Relaxed structures: CsTe

The amount of Ba in CsTe was varied, by putting it in place of one Cs atom in cells of 32, 16 and 8 atoms. In each cell the atoms and the lattice relaxed.

CsTe (Pbam), relaxed in r2SCAN (our DFT code):
{"group": "Pbam", "cell": {"a": 6.206, "b": 11.72, "c": 5.053}, "sites": [["Cs", "4g", 0.169, 0.1371, 0], ["Te", "4h", 0.1353, 0.4041, 0.5]]}

CsTe (Pbam), relaxed in LDA (VASP):
{"group": "Pbam", "cell": {"a": 5.866, "b": 11.139, "c": 4.918}, "sites": [["Cs", "4g", 0.165, 0.1371, 0], ["Te", "4h", 0.1406, 0.3986, 0.5]]}

Ba substituting for Cs in CsTe (Pbam), 6.25% Ba, spin-polarized, relaxed in r2SCAN (our DFT code):
32
Lattice="-6.1965 -0.1005 9.9757 6.1965 0.1005 9.9757 6.3853 11.8517 0" pbc="T T T"
Te 1.013 4.58 2.411
Cs 1.059 1.634 5.043
Cs 4.243 4.321 4.986
Cs 2.171 7.539 4.99
Cs 5.258 10.27 5.117
Te 0.98 4.817 7.446
Te -0.752 7.017 7.436
Te 4.017 1.185 7.526
Te 5.521 6.951 7.526
Te 8.687 10.808 7.496
Te -2.379 1.294 7.601
Te 2.226 10.671 7.572
Ba -4.931 1.352 9.976
Cs 1.023 1.666 9.976
Cs -1.864 4.342 9.976
Cs 4.153 4.303 9.976
Cs 2.174 7.531 9.976
Cs 8.372 7.612 9.976
Cs 5.257 10.241 9.976
Cs 11.498 10.2 9.976
Te 4.017 1.185 12.425
Te -2.379 1.294 12.351
Te 5.521 6.951 12.425
Te 2.226 10.671 12.38
Te 0.98 4.817 12.505
Te -0.752 7.017 12.516
Te 8.687 10.808 12.455
Cs 5.258 10.27 14.834
Cs 1.059 1.634 14.908
Cs 4.243 4.321 14.966
Cs 2.171 7.539 14.962
Te 1.013 4.58 17.54

Ba substituting for Cs in CsTe (Pbam), 6.25% Ba, spin-polarized, relaxed in PBEsol (our DFT code):
32
Lattice="-6.0169 -0.0541 9.791 6.0169 0.0541 9.791 6.1178 11.4743 0" pbc="T T T"
Te 0.96 4.346 2.359
Cs 4.098 4.176 4.922
Cs 2.078 7.297 4.862
Cs 1.019 1.579 5.019
Cs 5.04 9.935 5.025
Te 0.935 4.65 7.316
Te -0.765 6.872 7.302
Te 4.017 1.178 7.393
Te 5.322 6.749 7.38
Te 2.074 10.386 7.436
Te 8.342 10.406 7.362
Te -2.421 1.263 7.478
Ba -5.052 1.425 9.791
Cs 1.055 1.595 9.791
Cs -1.856 4.217 9.791
Cs 3.986 4.206 9.791
Cs 2.091 7.315 9.791
Cs 8.085 7.319 9.791
Cs 11.074 9.831 9.791
Cs 5.074 9.899 9.791
Te -2.421 1.263 12.104
Te 2.074 10.386 12.146
Te 4.017 1.178 12.189
Te 5.322 6.749 12.202
Te 8.342 10.406 12.22
Te 0.935 4.65 12.266
Te -0.765 6.872 12.28
Cs 1.019 1.579 14.563
Cs 5.04 9.935 14.557
Cs 4.098 4.176 14.66
Cs 2.078 7.297 14.72
Te 0.96 4.346 17.223

Ba substituting for Cs in CsTe (Pbam), 6.25% Ba, spin-polarized, relaxed in HSE06 (our DFT code):
32
Lattice="-6.2656 -0.1045 9.985 6.2656 0.1045 9.985 6.464 11.8735 0" pbc="T T T"
Te 1.035 4.589 2.411
Cs 1.118 1.636 5.035
Cs 4.334 4.34 4.978
Cs 2.151 7.536 4.994
Cs 5.272 10.307 5.114
Te -0.75 7.015 7.448
Te 4.034 1.171 7.524
Te 0.99 4.841 7.458
Te 5.607 6.931 7.539
Te 8.784 10.84 7.499
Te -2.402 1.276 7.616
Te 2.261 10.729 7.593
Ba -4.911 1.367 9.985
Cs 1.067 1.653 9.985
Cs -1.842 4.348 9.985
Cs 4.237 4.31 9.985
Cs 2.151 7.543 9.985
Cs 8.443 7.606 9.985
Cs 5.279 10.263 9.985
Cs 11.6 10.252 9.985
Te 4.034 1.171 12.446
Te -2.402 1.276 12.354
Te 5.607 6.931 12.431
Te 2.261 10.729 12.377
Te 0.99 4.841 12.512
Te -0.75 7.015 12.522
Te 8.784 10.84 12.471
Cs 1.118 1.636 14.935
Cs 5.272 10.307 14.856
Cs 4.334 4.34 14.992
Cs 2.151 7.536 14.976
Te 1.035 4.589 17.559

Ba substituting for Cs in CsTe (Pbam), 12.5% Ba, spin-polarized, relaxed in r2SCAN (our DFT code):
16
Lattice="-6.2416 -0.2166 4.9364 6.2416 0.2166 4.9364 0.3952 11.7106 0" pbc="T T T"
Te 2.425 10.726 2.344
Te 1.182 4.628 2.376
Te -0.565 6.848 2.399
Te -2.33 1.212 2.528
Ba -4.83 1.399 4.936
Cs 1.017 1.61 4.936
Cs -1.72 4.275 4.936
Cs 4.303 4.348 4.936
Cs -3.894 7.348 4.936
Cs 2.281 7.528 4.936
Cs -0.752 10.058 4.936
Cs 5.333 10.291 4.936
Te -2.33 1.212 7.345
Te 1.182 4.628 7.496
Te -0.565 6.848 7.474
Te 2.425 10.726 7.529

Ba substituting for Cs in CsTe (Pbam), 12.5% Ba, spin-polarized, relaxed in PBEsol (our DFT code):
16
Lattice="-6.0507 -0.2232 4.8567 6.0507 0.2232 4.8567 0.4072 11.3699 0" pbc="T T T"
Te 1.244 4.43 2.338
Te 2.334 10.393 2.312
Te -0.5 6.67 2.36
Te -2.323 1.23 2.482
Ba -4.783 1.366 4.857
Cs 0.937 1.539 4.857
Cs -1.61 4.161 4.857
Cs 4.23 4.262 4.857
Cs -3.73 7.111 4.857
Cs 2.249 7.317 4.857
Cs -0.734 9.76 4.857
Cs 5.187 9.997 4.857
Te -2.323 1.23 7.231
Te 1.244 4.43 7.375
Te -0.5 6.67 7.354
Te 2.334 10.393 7.402

Ba substituting for Cs in CsTe (Pbam), 12.5% Ba, spin-polarized, relaxed in HSE06 (VASP):
16
Lattice="-6.3479 -0.2198 4.9352 6.3479 0.2198 4.9352 0.4091 11.6713 0" pbc="T T T"
Te 2.475 10.722 2.324
Te 1.216 4.619 2.374
Te -0.548 6.796 2.392
Te -2.401 1.186 2.538
Ba -4.845 1.418 4.935
Cs 1.072 1.604 4.935
Cs -1.706 4.268 4.935
Cs 4.418 4.326 4.935
Cs -4.008 7.312 4.935
Cs 2.275 7.484 4.935
Cs -0.805 10.03 4.935
Cs 5.388 10.281 4.935
Te -2.401 1.186 7.333
Te 1.216 4.619 7.497
Te -0.548 6.796 7.478
Te 2.475 10.722 7.546

Ba substituting for Cs in CsTe (Pbam), 25% Ba, spin-polarized, relaxed in r2SCAN (our DFT code):
8
Lattice="0 0 4.7875 6.2615 0.3919 0 0.7292 11.8172 0" pbc="T T T"
Ba 1.397 1.636 0
Cs 4.615 4.619 0
Cs 2.515 7.699 0
Cs 5.607 10.486 0
Te 3.99 1.713 2.394
Te 1.423 4.579 2.394
Te 5.912 7.207 2.394
Te 2.503 10.899 2.394

Ba substituting for Cs in CsTe (Pbam), 25% Ba, spin-polarized, relaxed in PBEsol (our DFT code):
8
Lattice="0 0 4.706 6.0222 0.3978 0 0.7282 11.567 0" pbc="T T T"
Ba 1.227 1.592 0
Cs 4.512 4.564 0
Cs 2.477 7.548 0
Cs 5.388 10.254 0
Te 3.797 1.749 2.353
Te 1.479 4.407 2.353
Te 5.736 7.088 2.353
Te 2.386 10.658 2.353

Ba substituting for Cs in CsTe (Pbam), 25% Ba, spin-polarized, relaxed in LDA (VASP):
8
Lattice="0 0 4.6555 5.8504 0.3968 0 0.7153 11.4237 0" pbc="T T T"
Ba 1.106 1.552 0
Cs 4.397 4.527 0
Cs 2.443 7.477 0
Cs 5.239 10.103 0
Te 3.726 1.75 2.328
Te 1.471 4.336 2.328
Te 5.571 7.034 2.328
Te 2.31 10.502 2.328

Ba substituting for Cs in CsTe (Pbam), 25% Ba, spin-polarized, relaxed in HSE06 (VASP):
8
Lattice="0 0 4.7879 6.3663 0.3857 0 0.7353 11.7264 0" pbc="T T T"
Ba 1.484 1.637 0
Cs 4.712 4.572 0
Cs 2.513 7.633 0
Cs 5.675 10.43 0
Te 4.006 1.683 2.394
Te 1.448 4.538 2.394
Te 6.037 7.123 2.394
Te 2.532 10.833 2.394
